Relaxed structures: TiTe2

In TiTe2, one Te atom in 16 (site 1 of 2) was replaced by S, As or Bi. All runs used one cell of 24 atoms, in which the atoms and the lattice relaxed.

TiTe2 (P63mc), relaxed in r2SCAN+D3(BJ) (our DFT code):
{"group": "P6_3mc", "cell": {"a": 3.772, "c": 13.378}, "sites": [["Te", "2a", 0, 0, 0.3725], ["Te", "2b", "1/3", "2/3", 0.6266], ["Ti", "2b", "1/3", "2/3", 0.0001]]}

TiTe2 (P63mc), relaxed in optPBE-vdW (VASP):
{"group": "P6_3mc", "cell": {"a": 3.805, "c": 13.749}, "sites": [["Te", "2a", 0, 0, 0.3739], ["Te", "2b", "1/3", "2/3", 0.1253], ["Ti", "2b", "1/3", "2/3", 0.5]]}

TiTe2 (P63mc), relaxed in r2SCAN+D3(BJ)-ATM (our DFT code):
{"group": "P6_3mc", "cell": {"a": 3.778, "c": 13.477}, "sites": [["Te", "2a", 0, 0, 0.3734], ["Te", "2b", "1/3", "2/3", 0.6257], ["Ti", "2b", "1/3", "2/3", 0]]}

TiTe2 (P63mc), relaxed in HSE06+D3(BJ) (our DFT code):
{"group": "P6_3mc", "cell": {"a": 3.669, "c": 12.815}, "sites": [["Te", "2a", 0, 0, 0.3662], ["Te", "2b", "1/3", "2/3", 0.6328], ["Ti", "2b", "1/3", "2/3", 0.0002]]}

TiTe2 (P63mc), relaxed in LDA (CP2K):
{"group": "P6_3mc", "cell": {"a": 3.692, "c": 13.144}, "sites": [["Te", "2a", 0, 0, 0.1303], ["Te", "2b", "1/3", "2/3", 0.3707], ["Ti", "2b", "1/3", "2/3", 0.9998]]}

S substituting for Te (site 1 of 2) in TiTe2 (P63mc), 1 in 16, relaxed in r2SCAN+D3(BJ) (our DFT code):
{"group": "P3m1", "cell": {"a": 7.478, "c": 13.474}, "sites": [["S", "1a", 0, 0, 0.0968], ["Te", "1a", 0, 0, 0.6281], ["Te", "1b", "1/3", "2/3", 0.8806], ["Te", "1c", "2/3", "1/3", 0.3731], ["Te", "3d", 0.001, 0.5005, 0.6272], ["Te", "3d", 0.001, 0.5005, 0.13], ["Te", "3d", 0.1658, 0.3316, 0.3721], ["Te", "3d", 0.3359, 0.1679, 0.8743], ["Ti", "1b", "1/3", "2/3", 0.4986], ["Ti", "1c", "2/3", "1/3", 0.0028], ["Ti", "3d", 0.1597, 0.3194, 0.0053], ["Ti", "3d", 0.3334, 0.1667, 0.4999]]}

S substituting for Te (site 1 of 2) in TiTe2 (P63mc), 1 in 16, relaxed in rVV10 (our DFT code):
{"group": "P3m1", "cell": {"a": 7.581, "c": 13.482}, "sites": [["S", "1a", 0, 0, 0.0984], ["Te", "1a", 0, 0, 0.6297], ["Te", "1b", "1/3", "2/3", 0.8798], ["Te", "1c", "2/3", "1/3", 0.3715], ["Te", "3d", 0.0008, 0.5004, 0.1316], ["Te", "3d", 0.001, 0.5005, 0.6291], ["Te", "3d", 0.1659, 0.3317, 0.3703], ["Te", "3d", 0.3359, 0.168, 0.8723], ["Ti", "1b", "1/3", "2/3", 0.4984], ["Ti", "1c", "2/3", "1/3", 0.0027], ["Ti", "3d", 0.1587, 0.3175, 0.0055], ["Ti", "3d", 0.3335, 0.1667, 0.4998]]}

S substituting for Te (site 1 of 2) in TiTe2 (P63mc), 1 in 16, relaxed in optPBE-vdW (VASP):
{"group": "P3m1", "cell": {"a": 7.541, "c": 13.896}, "sites": [["S", "1a", 0, 0, 0.0957], ["Te", "1a", 0, 0, 0.6255], ["Te", "1b", "1/3", "2/3", 0.8827], ["Te", "1c", "2/3", "1/3", 0.3743], ["Te", "3d", 0.0009, 0.5004, 0.6252], ["Te", "3d", 0.0011, 0.5005, 0.1284], ["Te", "3d", 0.1659, 0.3319, 0.3737], ["Te", "3d", 0.3359, 0.1679, 0.8761], ["Ti", "1b", "1/3", "2/3", 0.4985], ["Ti", "1c", "2/3", "1/3", 0.003], ["Ti", "3d", 0.1594, 0.3188, 0.0058], ["Ti", "3d", 0.334, 0.167, 0.4997]]}

S substituting for Te (site 1 of 2) in TiTe2 (P63mc), 1 in 16, relaxed in r2SCAN+D3(BJ)-ATM (our DFT code):
{"group": "P3m1", "cell": {"a": 7.485, "c": 13.635}, "sites": [["S", "1a", 0, 0, 0.0954], ["Te", "1a", 0, 0, 0.6266], ["Te", "1b", "1/3", "2/3", 0.8818], ["Te", "1c", "2/3", "1/3", 0.3742], ["Te", "3d", 0.0009, 0.5005, 0.6259], ["Te", "3d", 0.0011, 0.5006, 0.1287], ["Te", "3d", 0.1659, 0.3317, 0.3734], ["Te", "3d", 0.3359, 0.168, 0.8757], ["Ti", "1b", "1/3", "2/3", 0.4986], ["Ti", "1c", "2/3", "1/3", 0.003], ["Ti", "3d", 0.1598, 0.3196, 0.0054], ["Ti", "3d", 0.3336, 0.1668, 0.4999]]}

S substituting for Te (site 1 of 2) in TiTe2 (P63mc), 1 in 16, relaxed in HSE06+D3(BJ) (our DFT code):
{"group": "P3m1", "cell": {"a": 7.3, "c": 12.792}, "sites": [["S", "1a", 0, 0, 0.1046], ["Te", "1a", 0, 0, 0.6353], ["Te", "1b", "1/3", "2/3", 0.8746], ["Te", "1c", "2/3", "1/3", 0.3669], ["Te", "3d", 0.0005, 0.5002, 0.1362], ["Te", "3d", 0.0014, 0.5007, 0.6343], ["Te", "3d", 0.1654, 0.3308, 0.3654], ["Te", "3d", 0.3351, 0.1675, 0.8675], ["Ti", "1b", "1/3", "2/3", 0.4981], ["Ti", "1c", "2/3", "1/3", 0.002], ["Ti", "3d", 0.1596, 0.3193, 0.0047], ["Ti", "3d", 0.3334, 0.1667, 0.5001]]}

S substituting for Te (site 1 of 2) in TiTe2 (P63mc), 1 in 16, relaxed in LDA (CP2K):
{"group": "P3m1", "cell": {"a": 7.33, "c": 13.161}, "sites": [["S", "1a", 0, 0, 0.1001], ["Te", "1a", 0, 0, 0.631], ["Te", "1b", "1/3", "2/3", 0.8783], ["Te", "1c", "2/3", "1/3", 0.3701], ["Te", "3d", 0.0008, 0.5004, 0.6307], ["Te", "3d", 0.0008, 0.5004, 0.1329], ["Te", "3d", 0.1661, 0.3322, 0.3693], ["Te", "3d", 0.3358, 0.1679, 0.8707], ["Ti", "1b", "1/3", "2/3", 0.4988], ["Ti", "1c", "2/3", "1/3", 0.0025], ["Ti", "3d", 0.1587, 0.3174, 0.0049], ["Ti", "3d", 0.3335, 0.1668, 0.5]]}

As substituting for Te (site 1 of 2) in TiTe2 (P63mc), 1 in 16, relaxed in r2SCAN+D3(BJ) (our DFT code):
{"group": "P3m1", "cell": {"a": 7.518, "c": 13.291}, "sites": [["As", "1a", 0, 0, 0.1112], ["Te", "1a", 0, 0, 0.6281], ["Te", "1b", "1/3", "2/3", 0.8795], ["Te", "1c", "2/3", "1/3", 0.3718], ["Te", "3d", 0.0009, 0.5004, 0.6274], ["Te", "3d", 0.1659, 0.3318, 0.3706], ["Te", "3d", 0.3355, 0.1677, 0.8733], ["Te", "3d", 0.5001, 0.0002, 0.1299], ["Ti", "1b", "1/3", "2/3", 0.4979], ["Ti", "1c", "2/3", "1/3", 0.0024], ["Ti", "3d", 0.1595, 0.319, 0.0048], ["Ti", "3d", 0.3331, 0.1665, 0.4991]]}

As substituting for Te (site 1 of 2) in TiTe2 (P63mc), 1 in 16, relaxed in rVV10 (our DFT code):
{"group": "P3m1", "cell": {"a": 7.615, "c": 13.399}, "sites": [["As", "1a", 0, 0, 0.1127], ["Te", "1a", 0, 0, 0.6291], ["Te", "1b", "1/3", "2/3", 0.8789], ["Te", "1c", "2/3", "1/3", 0.3708], ["Te", "3d", 0.001, 0.5005, 0.6286], ["Te", "3d", 0.1659, 0.3318, 0.3696], ["Te", "3d", 0.3354, 0.1677, 0.8722], ["Te", "3d", 0.5, 0, 0.1306], ["Ti", "1b", "1/3", "2/3", 0.4979], ["Ti", "1c", "2/3", "1/3", 0.0021], ["Ti", "3d", 0.1591, 0.3182, 0.0048], ["Ti", "3d", 0.3333, 0.1667, 0.4991]]}

As substituting for Te (site 1 of 2) in TiTe2 (P63mc), 1 in 16, relaxed in optPBE-vdW (VASP):
{"group": "P3m1", "cell": {"a": 7.596, "c": 13.619}, "sites": [["As", "1a", 0, 0, 0.1103], ["Te", "1a", 0, 0, 0.6267], ["Te", "1b", "1/3", "2/3", 0.8807], ["Te", "1c", "2/3", "1/3", 0.3729], ["Te", "3d", 0.0008, 0.5004, 0.6263], ["Te", "3d", 0.166, 0.3321, 0.3719], ["Te", "3d", 0.3354, 0.1677, 0.8745], ["Te", "3d", 0.5, 0.0001, 0.1285], ["Ti", "1b", "1/3", "2/3", 0.4982], ["Ti", "1c", "2/3", "1/3", 0.0023], ["Ti", "3d", 0.1595, 0.3189, 0.0047], ["Ti", "3d", 0.3333, 0.1667, 0.4991]]}

As substituting for Te (site 1 of 2) in TiTe2 (P63mc), 1 in 16, relaxed in r2SCAN+D3(BJ)-ATM (our DFT code):
{"group": "P3m1", "cell": {"a": 7.533, "c": 13.376}, "sites": [["As", "1a", 0, 0, 0.1102], ["Te", "1a", 0, 0, 0.6271], ["Te", "1b", "1/3", "2/3", 0.8803], ["Te", "1c", "2/3", "1/3", 0.3726], ["Te", "3d", 0.0008, 0.5004, 0.6266], ["Te", "3d", 0.166, 0.3319, 0.3715], ["Te", "3d", 0.3355, 0.1678, 0.8741], ["Te", "3d", 0.5001, 0.0002, 0.1291], ["Ti", "1b", "1/3", "2/3", 0.498], ["Ti", "1c", "2/3", "1/3", 0.0024], ["Ti", "3d", 0.1595, 0.3189, 0.0049], ["Ti", "3d", 0.3332, 0.1666, 0.4991]]}

As substituting for Te (site 1 of 2) in TiTe2 (P63mc), 1 in 16, relaxed in HSE06+D3(BJ) (our DFT code):
{"group": "P3m1", "cell": {"a": 7.317, "c": 12.765}, "sites": [["As", "1a", 0, 0, 0.1201], ["Te", "1a", 0, 0, 0.634], ["Te", "1b", "1/3", "2/3", 0.8744], ["Te", "1c", "2/3", "1/3", 0.3659], ["Te", "3d", 0.0014, 0.5007, 0.6334], ["Te", "3d", 0.1654, 0.3308, 0.3644], ["Te", "3d", 0.3351, 0.1676, 0.8674], ["Te", "3d", 0.5002, 0.0004, 0.1356], ["Ti", "1b", "1/3", "2/3", 0.4973], ["Ti", "1c", "2/3", "1/3", 0.0016], ["Ti", "3d", 0.1594, 0.3189, 0.0047], ["Ti", "3d", 0.3334, 0.1667, 0.499]]}

As substituting for Te (site 1 of 2) in TiTe2 (P63mc), 1 in 16, relaxed in LDA (CP2K):
{"group": "P3m1", "cell": {"a": 7.361, "c": 13.072}, "sites": [["As", "1a", 0, 0, 0.1147], ["Te", "1a", 0, 0, 0.6304], ["Te", "1b", "1/3", "2/3", 0.8778], ["Te", "1c", "2/3", "1/3", 0.3692], ["Te", "3d", 0.0009, 0.5005, 0.63], ["Te", "3d", 0.1658, 0.3316, 0.3679], ["Te", "3d", 0.3352, 0.1676, 0.8708], ["Te", "3d", 0.5001, 0.0001, 0.1325], ["Ti", "1b", "1/3", "2/3", 0.4977], ["Ti", "1c", "2/3", "1/3", 0.0018], ["Ti", "3d", 0.1594, 0.3188, 0.0047], ["Ti", "3d", 0.3333, 0.1666, 0.4989]]}

Bi substituting for Te (site 1 of 2) in TiTe2 (P63mc), 1 in 16, relaxed in r2SCAN+D3(BJ) (our DFT code):
{"group": "P3m1", "cell": {"a": 7.537, "c": 13.368}, "sites": [["Bi", "1a", 0, 0, 0.1398], ["Te", "1a", 0, 0, 0.6275], ["Te", "1b", "1/3", "2/3", 0.8712], ["Te", "1c", "2/3", "1/3", 0.3731], ["Te", "3d", 0.0003, 0.5002, 0.6272], ["Te", "3d", 0.166, 0.3321, 0.3728], ["Te", "3d", 0.3325, 0.1663, 0.8735], ["Te", "3d", 0.5005, 0.0011, 0.1274], ["Ti", "1b", "1/3", "2/3", 0.4992], ["Ti", "1c", "2/3", "1/3", 0.9996], ["Ti", "3d", 0.1682, 0.3363, 0.9979], ["Ti", "3d", 0.3334, 0.1667, 0.4998]]}

Bi substituting for Te (site 1 of 2) in TiTe2 (P63mc), 1 in 16, relaxed in rVV10 (our DFT code):
{"group": "P3m1", "cell": {"a": 7.623, "c": 13.513}, "sites": [["Bi", "1a", 0, 0, 0.1417], ["Te", "1a", 0, 0, 0.6287], ["Te", "1b", "1/3", "2/3", 0.8694], ["Te", "1c", "2/3", "1/3", 0.3723], ["Te", "3d", 0.0003, 0.5001, 0.6284], ["Te", "3d", 0.166, 0.3321, 0.3721], ["Te", "3d", 0.332, 0.166, 0.8724], ["Te", "3d", 0.5005, 0.0009, 0.1284], ["Ti", "1b", "1/3", "2/3", 0.4994], ["Ti", "1c", "2/3", "1/3", 0.9993], ["Ti", "3d", 0.1689, 0.3378, 0.9972], ["Ti", "3d", 0.3335, 0.1667, 0.5]]}

Bi substituting for Te (site 1 of 2) in TiTe2 (P63mc), 1 in 16, relaxed in optPBE-vdW (VASP):
{"group": "P3m1", "cell": {"a": 7.605, "c": 13.718}, "sites": [["Bi", "1a", 0, 0, 0.1394], ["Te", "1a", 0, 0, 0.6262], ["Te", "1b", "1/3", "2/3", 0.872], ["Te", "1c", "2/3", "1/3", 0.3742], ["Te", "3d", 0.0003, 0.5001, 0.626], ["Te", "3d", 0.1661, 0.3322, 0.374], ["Te", "3d", 0.3321, 0.1661, 0.8747], ["Te", "3d", 0.5005, 0.001, 0.1264], ["Ti", "1b", "1/3", "2/3", 0.4993], ["Ti", "1c", "2/3", "1/3", 0.9995], ["Ti", "3d", 0.1686, 0.3371, 0.9977], ["Ti", "3d", 0.3335, 0.1667, 0.4998]]}

Bi substituting for Te (site 1 of 2) in TiTe2 (P63mc), 1 in 16, relaxed in r2SCAN+D3(BJ)-ATM (our DFT code):
{"group": "P3m1", "cell": {"a": 7.555, "c": 13.444}, "sites": [["Bi", "1a", 0, 0, 0.1391], ["Te", "1a", 0, 0, 0.6265], ["Te", "1b", "1/3", "2/3", 0.8722], ["Te", "1c", "2/3", "1/3", 0.3738], ["Te", "3d", 0.0004, 0.5002, 0.6263], ["Te", "3d", 0.1661, 0.3321, 0.3736], ["Te", "3d", 0.3325, 0.1663, 0.8743], ["Te", "3d", 0.5006, 0.0011, 0.1266], ["Ti", "1b", "1/3", "2/3", 0.4992], ["Ti", "1c", "2/3", "1/3", 0.9996], ["Ti", "3d", 0.168, 0.3361, 0.998], ["Ti", "3d", 0.3336, 0.1668, 0.4998]]}

Bi substituting for Te (site 1 of 2) in TiTe2 (P63mc), 1 in 16, relaxed in HSE06+D3(BJ) (our DFT code):
{"group": "P3m1", "cell": {"a": 7.32, "c": 12.883}, "sites": [["Bi", "1a", 0, 0, 0.1456], ["Te", "1a", 0, 0, 0.6336], ["Te", "1b", "1/3", "2/3", 0.8651], ["Te", "1c", "2/3", "1/3", 0.3673], ["Te", "3d", 0.1664, 0.3327, 0.3675], ["Te", "3d", 0.333, 0.1665, 0.8671], ["Te", "3d", 0.5001, 0.0001, 0.6336], ["Te", "3d", 0.5002, 0.0005, 0.133], ["Ti", "1b", "1/3", "2/3", 0.5001], ["Ti", "1c", "2/3", "1/3", 0.9993], ["Ti", "3d", 0.1681, 0.3361, 0.9974], ["Ti", "3d", 0.3335, 0.1667, 0.4999]]}

Bi substituting for Te (site 1 of 2) in TiTe2 (P63mc), 1 in 16, relaxed in LDA (CP2K):
{"group": "P3m1", "cell": {"a": 7.366, "c": 13.184}, "sites": [["Bi", "1a", 0, 0, 0.1424], ["Te", "1a", 0, 0, 0.6301], ["Te", "1b", "1/3", "2/3", 0.8687], ["Te", "1c", "2/3", "1/3", 0.3704], ["Te", "3d", 0.0002, 0.5001, 0.6298], ["Te", "3d", 0.166, 0.3319, 0.3704], ["Te", "3d", 0.332, 0.166, 0.8708], ["Te", "3d", 0.5004, 0.0007, 0.1303], ["Ti", "1b", "1/3", "2/3", 0.4992], ["Ti", "1c", "2/3", "1/3", 0.9994], ["Ti", "3d", 0.1685, 0.337, 0.9978], ["Ti", "3d", 0.3335, 0.1668, 0.4997]]}
